Crystal record: Hf2Mn3Ir (R-3m)

The starting structure is a calculated one from the Alexandria database (agm005844286).

The geometry is from r2SCAN (500 eV cutoff) under symmetry constraints. Values from the hybrid HSE06 and PBEsol follow a separate relaxation.

Computing times, on virtual CPUs of a shared AMD EPYC server
Method | k-points | One run
r2SCAN | 10×10×10 | 2.8 min on 1 CPU
PBEsol | 10×10×10 | 1.6 min on 1 CPU
r2SCAN (second run) | 10×10×10 | 1.8 min on 1 CPU
HSEsol | 8×8×8 | 44 s on 16 CPUs
HSE06 | 8×8×8 | 49 s on 16 CPUs
PBEsol+DMFT (w2dynamics) | 8×8×8 | not given
One run is the wall time to compute the 6-atom cell from scratch, at fixed geometry with those k-points, plus any analysis of its bands, orbitals and charges, which differs between methods. DMFT's k-points and times are for primitive cells, which can have fewer atoms, and one run covers its bands and all the iterations of its loop.

r2SCAN tends to overstate a metal's moments. The formation energy's elemental references include antiferromagnetic fcc Mn. HSE06 tends to make a metal's bands too wide and its moments too large, so a GGA is often nearer to measurement. Bulk Hf2Mn3Ir was computed with parallel spins. At its relaxed geometry under PBEsol, one antiparallel start ends about 20 meV per magnetic atom lower, so the moment, gap and stability given are not the ground state's. That test may not hold for r2SCAN, which finds much larger moments.

The crystal is trigonal (R-3m). Its primitive cell in JSON:
{"lattice_angstrom": [[-3.7304, 2.4532, 2.5716], [-0.1848, 5.149, 0.0], [-3.7304, 2.4532, -2.5716]], "species": ["Mn", "Mn", "Mn", "Hf", "Hf", "Ir"], "fractional": [[0.0, 0.0, 0.5], [0.5, 0.0, 0.0], [0.0, 0.5, 0.0], [0.3753, 0.3753, 0.3753], [0.6247, 0.6247, 0.6247], [0.0, 0.0, 0.0]]}

At 0 K, r2SCAN finds no imaginary vibration at the zone centre.

Formation energy (eV/atom): r2SCAN gives −0.476, HSE06 gives −0.301, PBEsol gives −0.450
Spin moment per atom (μB): r2SCAN gives 1.30, HSE06 gives 1.39, PBEsol gives 0.32
Volume per atom (Å³): r2SCAN gives 16.08, HSE06 gives 16.87, PBEsol gives 14.26
Bulk modulus (GPa): HSE06 gives 133

It has no band gap in r2SCAN. It has none in HSEsol or HSE06 either. The machine-learned potential SevenNet-0 disagrees on the bulk modulus, giving 174 GPa. Dynamical mean-field theory (PBEsol+DMFT in w2dynamics; U = 6 eV and J = 0.76 eV on Mn d) describes the paramagnet at 600 K. Such results depend on U and J. The paramagnet is a bad metal, in which d electrons of Mn scatter too strongly to form quasiparticles, so it has no mass enhancement. It has unscreened d moments of up to 2.1 μB.